Relaxed structures: Cs2SiF6

Films of Cs2SiF6 with (110) faces were cut to different thicknesses. Each has the bulk's composition, and bare surfaces. The in-plane lattice was held at the bulk's, and all atoms relaxed.

Cs2SiF6 (Fm-3m), relaxed in vdW-DF2 (SIESTA):
{"group": "Fm-3m", "cell": {"a": 8.953}, "sites": [["Cs", "8c", 0.25, 0.25, 0.25], ["F", "24e", 0, 0, 0.1968], ["Si", "4a", 0, 0, 0]]}

The (110) surface of Cs2SiF6 (Fm-3m), 6.3 Å film, relaxed in PBEsol (GPAW):
18
Lattice="6.2474 0 0 0 8.8351 0 0 0 18.5442" pbc="T T F"
F 1.888 4.418 6.609
F 4.359 4.418 6.609
Cs 0 2.327 7.737
Cs 0 6.508 7.737
F 3.124 2.697 7.822
Si 3.124 4.418 7.775
F 3.124 6.138 7.822
F 1.911 4.418 9.033
F 4.336 4.418 9.033
F 1.213 0 9.511
F 5.035 0 9.511
F 0 1.721 10.722
F 0 7.114 10.722
Si 0 0 10.769
Cs 3.124 2.09 10.807
Cs 3.124 6.745 10.807
F 1.235 0 11.935
F 5.012 0 11.935

The (110) surface of Cs2SiF6 (Fm-3m), 6.3 Å film, relaxed in vdW-DF2 (SIESTA):
18
Lattice="6.3306 0 0 0 8.9529 0 0 0 18.5442" pbc="T T F"
F 1.905 4.476 6.63
F 4.425 4.476 6.63
Cs 0 2.318 7.667
Cs 0 6.634 7.667
Si 3.165 4.476 7.823
F 3.165 2.712 7.871
F 3.165 6.24 7.871
F 1.918 4.476 9.11
F 4.413 4.476 9.11
F 1.247 0 9.434
F 5.083 0 9.434
Si 0 0 10.721
F 0 1.764 10.673
F 0 7.189 10.673
Cs 3.165 2.158 10.877
Cs 3.165 6.795 10.877
F 1.26 0 11.915
F 5.071 0 11.915

The (110) surface of Cs2SiF6 (Fm-3m), 9.4 Å film, relaxed in PBEsol (GPAW):
27
Lattice="6.2474 0 0 0 8.8351 0 0 0 21.6701" pbc="T T F"
F 1.884 4.418 6.58
F 4.363 4.418 6.58
Si 3.124 4.418 7.742
Cs 0 2.34 7.761
F 3.124 2.698 7.79
F 3.124 6.138 7.79
Cs 0 6.495 7.761
F 1.907 4.418 8.995
F 4.341 4.418 8.995
F 1.21 0 9.613
F 5.037 0 9.613
Si 0 0 10.835
F 0 1.721 10.835
Cs 3.124 2.218 10.835
Cs 3.124 6.618 10.835
F 0 7.115 10.835
F 1.21 0 12.057
F 5.037 0 12.057
F 1.907 4.418 12.675
F 4.341 4.418 12.675
Cs 0 2.34 13.909
F 3.124 2.698 13.88
Si 3.124 4.418 13.928
F 3.124 6.138 13.88
Cs 0 6.495 13.909
F 1.884 4.418 15.09
F 4.363 4.418 15.09

The (110) surface of Cs2SiF6 (Fm-3m), 9.4 Å film, relaxed in vdW-DF2 (SIESTA):
27
Lattice="6.3306 0 0 0 8.9529 0 0 0 21.6701" pbc="T T F"
F 1.899 4.476 6.51
F 4.432 4.476 6.51
Cs 0 2.334 7.707
F 3.165 2.712 7.749
Si 3.165 4.476 7.694
F 3.165 6.241 7.749
Cs 0 6.619 7.707
F 1.915 4.476 8.982
F 4.416 4.476 8.982
F 1.24 0 9.583
F 5.091 0 9.583
Si 0 0 10.835
F 0 1.762 10.835
Cs 3.165 2.253 10.835
Cs 3.165 6.7 10.835
F 0 7.19 10.835
F 1.24 0 12.087
F 5.091 0 12.087
F 1.915 4.476 12.688
F 4.416 4.476 12.688
F 3.165 2.712 13.921
F 3.165 6.241 13.921
Cs 0 2.334 13.963
Si 3.165 4.476 13.976
Cs 0 6.619 13.963
F 1.899 4.476 15.16
F 4.432 4.476 15.16

The (110) surface of Cs2SiF6 (Fm-3m), 12.5 Å film, relaxed in PBEsol (GPAW):
36
Lattice="6.2474 0 0 0 8.8351 0 0 0 24.796" pbc="T T F"
F 1.887 4.418 6.579
F 4.36 4.418 6.579
Cs 0 2.336 7.708
Si 3.124 4.418 7.745
Cs 0 6.499 7.708
F 3.124 2.699 7.794
F 3.124 6.136 7.794
F 1.906 4.418 8.998
F 4.341 4.418 8.998
F 1.212 0 9.511
F 5.036 0 9.511
Si 0 0 10.731
F 0 1.72 10.736
F 0 7.115 10.736
Cs 3.124 2.229 10.85
Cs 3.124 6.607 10.85
F 1.215 0 11.948
F 5.032 0 11.948
F 1.908 4.418 12.848
F 4.339 4.418 12.848
Cs 0 2.189 13.946
Cs 0 6.646 13.946
F 3.124 2.697 14.06
Si 3.124 4.418 14.065
F 3.124 6.138 14.06
F 1.912 4.418 15.285
F 4.336 4.418 15.285
F 1.217 0 15.798
F 5.03 0 15.798
F 0 1.719 17.002
F 0 7.116 17.002
Si 0 0 17.051
Cs 3.124 2.081 17.088
Cs 3.124 6.754 17.088
F 1.237 0 18.217
F 5.011 0 18.217

The (110) surface of Cs2SiF6 (Fm-3m), 12.5 Å film, relaxed in vdW-DF2 (SIESTA):
36
Lattice="6.3306 0 0 0 8.9529 0 0 0 24.796" pbc="T T F"
F 1.902 4.476 6.532
F 4.429 4.476 6.532
Cs 0 2.339 7.666
Si 3.165 4.476 7.722
Cs 0 6.613 7.666
F 3.165 2.713 7.775
F 3.165 6.24 7.775
F 1.914 4.476 9.009
F 4.417 4.476 9.009
F 1.243 0 9.491
F 5.087 0 9.491
Si 0 0 10.741
F 0 1.763 10.743
F 0 7.19 10.743
Cs 3.165 2.249 10.855
Cs 3.165 6.704 10.855
F 1.244 0 11.988
F 5.086 0 11.988
F 1.921 4.476 12.808
F 4.41 4.476 12.808
Cs 0 2.228 13.941
Cs 0 6.725 13.941
F 3.165 2.714 14.053
Si 3.165 4.476 14.055
F 3.165 6.239 14.053
F 1.922 4.476 15.305
F 4.409 4.476 15.305
F 1.251 0 15.787
F 5.079 0 15.787
F 0 1.764 17.021
F 0 7.189 17.021
Si 0 0 17.074
Cs 3.165 2.137 17.13
Cs 3.165 6.816 17.13
F 1.263 0 18.264
F 5.067 0 18.264
